Relaxed structures: BaSrNb2O6

In BaSrNb2O6, every Ba atom was replaced by Ca, Sn or Pb. Each began in the structure of BaSrNb2O6, and the atoms and the lattice relaxed within its symmetry.

BaSrNb2O6 (P4/mmm), relaxed in PBE (GPAW):
{"group": "P4/mmm", "cell": {"a": 4.088, "c": 8.173}, "sites": [["Ba", "1a", 0, 0, 0], ["Nb", "2h", 0.5, 0.5, 0.254], ["O", "1c", 0.5, 0.5, 0], ["O", "1d", 0.5, 0.5, 0.5], ["O", "4i", 0, 0.5, 0.257], ["Sr", "1b", 0, 0, 0.5]]}

CaSrNb2O6 (P4/mmm), unstable to distortion according to a learned potential, relaxed in PBE (GPAW):
{"group": "P4/mmm", "cell": {"a": 4.035, "c": 8.068}, "sites": [["Ca", "1a", 0, 0, 0], ["Nb", "2h", 0.5, 0.5, 0.2471], ["O", "1c", 0.5, 0.5, 0], ["O", "1d", 0.5, 0.5, 0.5], ["O", "4i", 0, 0.5, 0.2458], ["Sr", "1b", 0, 0, 0.5]]}

SnSrNb2O6 (P4/mmm), unstable to distortion according to a learned potential, relaxed in r2SCAN (VASP):
{"group": "P4/mmm", "cell": {"a": 4.035, "c": 8.109}, "sites": [["Nb", "2h", 0.5, 0.5, 0.252], ["O", "1c", 0.5, 0.5, 0], ["O", "1d", 0.5, 0.5, 0.5], ["O", "4i", 0, 0.5, 0.2571], ["Sn", "1a", 0, 0, 0], ["Sr", "1b", 0, 0, 0.5]]}

SnSrNb2O6 (P4/mmm), unstable to distortion according to a learned potential, relaxed in PBE (GPAW):
{"group": "P4/mmm", "cell": {"a": 4.051, "c": 8.141}, "sites": [["Nb", "2h", 0.5, 0.5, 0.2518], ["O", "1c", 0.5, 0.5, 0], ["O", "1d", 0.5, 0.5, 0.5], ["O", "4i", 0, 0.5, 0.257], ["Sn", "1a", 0, 0, 0], ["Sr", "1b", 0, 0, 0.5]]}

PbSrNb2O6 (P4/mmm), relaxed in PBE (GPAW):
{"group": "P4/mmm", "cell": {"a": 4.06, "c": 8.154}, "sites": [["Nb", "2h", 0.5, 0.5, 0.2528], ["O", "1c", 0.5, 0.5, 0], ["O", "1d", 0.5, 0.5, 0.5], ["O", "4i", 0, 0.5, 0.2567], ["Pb", "1a", 0, 0, 0], ["Sr", "1b", 0, 0, 0.5]]}

PbSrNb2O6 (P4/mmm), held on the lattice of BaSrNb2O6, relaxed in r2SCAN (VASP):
{"group": "P4/mmm", "cell": {"a": 4.069, "c": 8.136}, "sites": [["Nb", "2h", 0.5, 0.5, 0.2527], ["O", "1c", 0.5, 0.5, 0], ["O", "1d", 0.5, 0.5, 0.5], ["O", "4i", 0, 0.5, 0.2559], ["Pb", "1a", 0, 0, 0], ["Sr", "1b", 0, 0, 0.5]]}

PbSrNb2O6 (P4/mmm), held on the lattice of BaSrNb2O6, relaxed in PBE (GPAW):
{"group": "P4/mmm", "cell": {"a": 4.088, "c": 8.173}, "sites": [["Nb", "2h", 0.5, 0.5, 0.2528], ["O", "1c", 0.5, 0.5, 0], ["O", "1d", 0.5, 0.5, 0.5], ["O", "4i", 0, 0.5, 0.2566], ["Pb", "1a", 0, 0, 0], ["Sr", "1b", 0, 0, 0.5]]}
